Relaxed structures: Pt

In pure Pt, one Pt atom in 27 was replaced by Li, Mn or Zn. All runs used one cell of 27 atoms, in which the atoms and the lattice relaxed.

Li substituting for Pt in Pt (Fm-3m), 1 in 27, relaxed in PBEsol (VASP):
{"group": "Fm-3m", "cell": {"a": 11.711}, "sites": [["Li", "4a", 0, 0, 0], ["Pt", "24e", 0, 0, 0.3324], ["Pt", "32f", 0.1667, 0.1667, 0.3333], ["Pt", "48h", 0, 0.1641, 0.1641]]}

Mn substituting for Pt in Pt (Fm-3m), 1 in 27, spin-polarized, relaxed in PBEsol (VASP):
{"group": "Fm-3m", "cell": {"a": 11.731}, "sites": [["Mn", "4a", 0, 0, 0], ["Pt", "24e", 0, 0, 0.333], ["Pt", "32f", 0.1667, 0.1667, 0.3333], ["Pt", "48h", 0, 0.1648, 0.1648]]}

Zn substituting for Pt in Pt (Fm-3m), 1 in 27, relaxed in PBEsol (VASP):
{"group": "Fm-3m", "cell": {"a": 11.731}, "sites": [["Pt", "24e", 0, 0, 0.3329], ["Pt", "32f", 0.1667, 0.1667, 0.3333], ["Pt", "48h", 0, 0.165, 0.165], ["Zn", "4a", 0, 0, 0]]}
